Relaxed structures: SnGe3SeSTe2

In SnGe3SeSTe2, every Sn atom was replaced by Fe, Pt or Pb. Each began in the structure of SnGe3SeSTe2, and the atoms and the lattice relaxed within its symmetry.

SnGe3SeSTe2 (Pm), relaxed in PBE:
{"group": "Pm", "cell": {"a": 6.102, "b": 4.117, "c": 8.642, "beta": 96.77}, "sites": [["Ge", "1a", 0.9698, 0, 0.0339], ["Ge", "1a", 0.989, 0, 0.5127], ["Ge", "1b", 0.5756, 0.5, 0.7613], ["S", "1a", 0.5854, 0, 0.941], ["Se", "1b", 0.9455, 0.5, 0.2312], ["Sn", "1b", 0.479, 0.5, 0.2226], ["Te", "1a", 0.4973, 0, 0.4746], ["Te", "1b", 0.0424, 0.5, 0.7388]]}
